Relaxed structures: InVO4

In InVO4, one V atom in 6 was replaced by Ga, Se or Pd. All runs used one cell of 36 atoms, in which the atoms and the lattice relaxed.

Ga substituting for V in InVO4 (Cmcm), 1 in 6, spin-polarized, relaxed in HSE06:
{"group": "C2", "cell": {"a": 14.457, "b": 8.63, "c": 8.771, "beta": 115.94}, "sites": [["Ga", "2a", 0, 0.9568, 0], ["In", "4c", 0.0831, 0.0852, 0.4154], ["In", "4c", 0.0834, 0.5744, 0.9145], ["In", "4c", 0.2489, 0.0844, 0.2516], ["O", "4c", 0.0626, 0.8367, 0.4246], ["O", "4c", 0.0762, 0.8279, 0.923], ["O", "4c", 0.0802, 0.5556, 0.1599], ["O", "4c", 0.083, 0.1128, 0.6608], ["O", "4c", 0.0868, 0.6097, 0.6687], ["O", "4c", 0.09, 0.0608, 0.1813], ["O", "4c", 0.1003, 0.332, 0.9001], ["O", "4c", 0.1005, 0.3321, 0.4027], ["O", "4c", 0.2354, 0.3313, 0.2682], ["O", "4c", 0.2393, 0.3363, 0.7749], ["O", "4c", 0.2478, 0.6075, 0.9956], ["O", "4c", 0.2494, 0.0578, 0.5002], ["V", "2b", 0, 0.7249, 0.5], ["V", "4c", 0.1668, 0.4415, 0.3328], ["V", "4c", 0.1692, 0.2233, 0.8342]]}

Ga substituting for V in InVO4 (Cmcm), 1 in 6, spin-polarized, relaxed in PBEsol:
{"group": "C2", "cell": {"a": 14.447, "b": 8.581, "c": 8.782, "beta": 116.4}, "sites": [["Ga", "2a", 0, 0.9455, 0], ["In", "4c", 0.0811, 0.0848, 0.4123], ["In", "4c", 0.0836, 0.5813, 0.9146], ["In", "4c", 0.2461, 0.0822, 0.2497], ["O", "4c", 0.0613, 0.8347, 0.4189], ["O", "4c", 0.0803, 0.5581, 0.1604], ["O", "4c", 0.0819, 0.8304, 0.9275], ["O", "4c", 0.0841, 0.1123, 0.6599], ["O", "4c", 0.0859, 0.0667, 0.1768], ["O", "4c", 0.0885, 0.6051, 0.6672], ["O", "4c", 0.1001, 0.3331, 0.4059], ["O", "4c", 0.1013, 0.3369, 0.8982], ["O", "4c", 0.2364, 0.3309, 0.2682], ["O", "4c", 0.2478, 0.0595, 0.4984], ["O", "4c", 0.2479, 0.3321, 0.7809], ["O", "4c", 0.2499, 0.1029, 0.0049], ["V", "2b", 0, 0.7219, 0.5], ["V", "4c", 0.167, 0.4421, 0.3336], ["V", "4c", 0.1706, 0.2231, 0.8354]]}

Ga substituting for V in InVO4 (Cmcm), 1 in 6, spin-polarized, relaxed in r2SCAN:
{"group": "C2", "cell": {"a": 14.452, "b": 8.56, "c": 8.773, "beta": 115.86}, "sites": [["Ga", "2a", 0, 0.9547, 0], ["In", "4c", 0.0823, 0.0852, 0.4139], ["In", "4c", 0.0832, 0.5762, 0.9141], ["In", "4c", 0.2479, 0.0837, 0.2508], ["O", "4c", 0.0625, 0.8345, 0.4208], ["O", "4c", 0.0775, 0.8308, 0.9215], ["O", "4c", 0.0803, 0.5598, 0.1598], ["O", "4c", 0.0832, 0.1098, 0.6603], ["O", "4c", 0.0874, 0.6054, 0.668], ["O", "4c", 0.0886, 0.064, 0.1792], ["O", "4c", 0.0996, 0.3344, 0.4041], ["O", "4c", 0.0996, 0.3314, 0.9004], ["O", "4c", 0.2366, 0.333, 0.2674], ["O", "4c", 0.2424, 0.3337, 0.7757], ["O", "4c", 0.2481, 0.6034, 0.9951], ["O", "4c", 0.2487, 0.0614, 0.4995], ["V", "2b", 0, 0.7219, 0.5], ["V", "4c", 0.167, 0.4441, 0.3329], ["V", "4c", 0.1696, 0.2211, 0.8345]]}

Se substituting for V in InVO4 (Cmcm), 1 in 6, spin-polarized, relaxed in HSE06:
{"group": "C2", "cell": {"a": 14.585, "b": 8.445, "c": 8.859, "beta": 115.57}, "sites": [["In", "4c", 0.0836, 0.5877, 0.9198], ["In", "4c", 0.0875, 0.0828, 0.4279], ["In", "4c", 0.2443, 0.5832, 0.744], ["O", "4c", 0.067, 0.8416, 0.9331], ["O", "4c", 0.0704, 0.8333, 0.4415], ["O", "4c", 0.0787, 0.1079, 0.6647], ["O", "4c", 0.0795, 0.5588, 0.1601], ["O", "4c", 0.0834, 0.6093, 0.6744], ["O", "4c", 0.0986, 0.3348, 0.9038], ["O", "4c", 0.0989, 0.3313, 0.3993], ["O", "4c", 0.0989, 0.0361, 0.1972], ["O", "4c", 0.2277, 0.3343, 0.7629], ["O", "4c", 0.2326, 0.3316, 0.2655], ["O", "4c", 0.2463, 0.6126, 0.9929], ["O", "4c", 0.2478, 0.5606, 0.4974], ["Se", "2a", 0, 0.9556, 0], ["V", "2b", 0, 0.721, 0.5], ["V", "4c", 0.1644, 0.2216, 0.8356], ["V", "4c", 0.1646, 0.4441, 0.3303]]}

Se substituting for V in InVO4 (Cmcm), 1 in 6, spin-polarized, relaxed in PBEsol:
{"group": "C2", "cell": {"a": 14.555, "b": 8.454, "c": 8.85, "beta": 115.39}, "sites": [["In", "4c", 0.0836, 0.5844, 0.9193], ["In", "4c", 0.0872, 0.0835, 0.4272], ["In", "4c", 0.2446, 0.584, 0.7443], ["O", "4c", 0.069, 0.839, 0.9311], ["O", "4c", 0.0712, 0.8334, 0.4398], ["O", "4c", 0.0789, 0.1056, 0.6645], ["O", "4c", 0.0796, 0.5607, 0.1605], ["O", "4c", 0.0834, 0.607, 0.674], ["O", "4c", 0.0971, 0.045, 0.1935], ["O", "4c", 0.0976, 0.3327, 0.905], ["O", "4c", 0.0982, 0.3327, 0.4014], ["O", "4c", 0.2291, 0.3343, 0.7624], ["O", "4c", 0.2342, 0.3332, 0.2653], ["O", "4c", 0.2462, 0.6095, 0.993], ["O", "4c", 0.2484, 0.5636, 0.4986], ["Se", "2a", 0, 0.9512, 0], ["V", "2b", 0, 0.7206, 0.5], ["V", "4c", 0.1649, 0.2202, 0.8355], ["V", "4c", 0.165, 0.4454, 0.3312]]}

Se substituting for V in InVO4 (Cmcm), 1 in 6, spin-polarized, relaxed in r2SCAN:
{"group": "C2", "cell": {"a": 14.574, "b": 8.373, "c": 8.869, "beta": 115.24}, "sites": [["In", "4c", 0.0838, 0.4208, 0.42], ["In", "4c", 0.0877, 0.9162, 0.9284], ["In", "4c", 0.2442, 0.4166, 0.2438], ["O", "4c", 0.0682, 0.6778, 0.4323], ["O", "4c", 0.0717, 0.664, 0.9408], ["O", "4c", 0.0783, 0.9371, 0.1647], ["O", "4c", 0.0793, 0.3968, 0.6601], ["O", "4c", 0.0833, 0.4387, 0.1749], ["O", "4c", 0.0971, 0.1654, 0.4054], ["O", "4c", 0.0977, 0.1674, 0.9006], ["O", "4c", 0.0993, 0.8717, 0.6982], ["O", "4c", 0.2283, 0.1651, 0.2618], ["O", "4c", 0.2337, 0.1679, 0.7642], ["O", "4c", 0.2462, 0.4421, 0.4924], ["O", "4c", 0.2479, 0.3986, 0.9978], ["Se", "2b", 0, 0.7917, 0.5], ["V", "2a", 0, 0.551, 0], ["V", "4c", 0.1641, 0.0515, 0.3359], ["V", "4c", 0.1645, 0.281, 0.8303]]}

Pd substituting for V in InVO4 (Cmcm), 1 in 6, spin-polarized, relaxed in HSE06:
{"group": "C2", "cell": {"a": 14.616, "b": 8.401, "c": 8.879, "beta": 115.45}, "sites": [["In", "4c", 0.0838, 0.4212, 0.42], ["In", "4c", 0.0883, 0.9157, 0.9301], ["In", "4c", 0.2433, 0.4158, 0.2426], ["O", "4c", 0.0706, 0.6649, 0.9418], ["O", "4c", 0.0756, 0.6773, 0.4263], ["O", "4c", 0.0782, 0.9403, 0.1648], ["O", "4c", 0.0792, 0.3932, 0.6598], ["O", "4c", 0.0832, 0.4405, 0.1739], ["O", "4c", 0.0982, 0.1663, 0.4045], ["O", "4c", 0.0989, 0.1653, 0.8993], ["O", "4c", 0.1012, 0.8718, 0.7018], ["O", "4c", 0.2272, 0.1657, 0.2627], ["O", "4c", 0.2325, 0.1657, 0.7653], ["O", "4c", 0.2466, 0.4445, 0.4924], ["O", "4c", 0.2473, 0.3952, 0.9962], ["Pd", "2b", 0, 0.7976, 0.5], ["V", "2a", 0, 0.5525, 0], ["V", "4c", 0.1642, 0.053, 0.3361], ["V", "4c", 0.1642, 0.2786, 0.8296]]}

Pd substituting for V in InVO4 (Cmcm), 1 in 6, spin-polarized, relaxed in PBEsol:
{"group": "C2", "cell": {"a": 14.614, "b": 8.335, "c": 8.873, "beta": 115.13}, "sites": [["In", "4c", 0.0841, 0.422, 0.4204], ["In", "4c", 0.0887, 0.9158, 0.9308], ["In", "4c", 0.2432, 0.4152, 0.2424], ["O", "4c", 0.0714, 0.6625, 0.9397], ["O", "4c", 0.0774, 0.9355, 0.1649], ["O", "4c", 0.0788, 0.398, 0.66], ["O", "4c", 0.0809, 0.6806, 0.4318], ["O", "4c", 0.0833, 0.4363, 0.1741], ["O", "4c", 0.0969, 0.1648, 0.4061], ["O", "4c", 0.0978, 0.1678, 0.9011], ["O", "4c", 0.1019, 0.8743, 0.7023], ["O", "4c", 0.227, 0.1625, 0.2601], ["O", "4c", 0.2334, 0.168, 0.764], ["O", "4c", 0.2465, 0.4407, 0.4917], ["O", "4c", 0.2474, 0.4001, 0.9963], ["Pd", "2b", 0, 0.7999, 0.5], ["V", "2a", 0, 0.5494, 0], ["V", "4c", 0.1635, 0.0495, 0.3363], ["V", "4c", 0.164, 0.2818, 0.8295]]}

Pd substituting for V in InVO4 (Cmcm), 1 in 6, spin-polarized, relaxed in r2SCAN:
{"group": "C2", "cell": {"a": 14.614, "b": 8.293, "c": 8.895, "beta": 115.08}, "sites": [["In", "4c", 0.084, 0.4218, 0.4202], ["In", "4c", 0.0886, 0.9156, 0.9308], ["In", "4c", 0.2432, 0.4156, 0.2421], ["O", "4c", 0.0719, 0.6611, 0.9409], ["O", "4c", 0.0775, 0.9351, 0.1646], ["O", "4c", 0.0778, 0.6818, 0.4258], ["O", "4c", 0.0789, 0.3993, 0.6595], ["O", "4c", 0.0833, 0.4352, 0.1744], ["O", "4c", 0.0964, 0.1628, 0.4063], ["O", "4c", 0.0976, 0.169, 0.9004], ["O", "4c", 0.102, 0.8743, 0.7035], ["O", "4c", 0.2276, 0.1618, 0.2617], ["O", "4c", 0.2335, 0.1695, 0.7638], ["O", "4c", 0.2464, 0.4397, 0.4914], ["O", "4c", 0.2473, 0.401, 0.9963], ["Pd", "2b", 0, 0.8023, 0.5], ["V", "2a", 0, 0.5477, 0], ["V", "4c", 0.1636, 0.0482, 0.3366], ["V", "4c", 0.164, 0.2833, 0.8292]]}
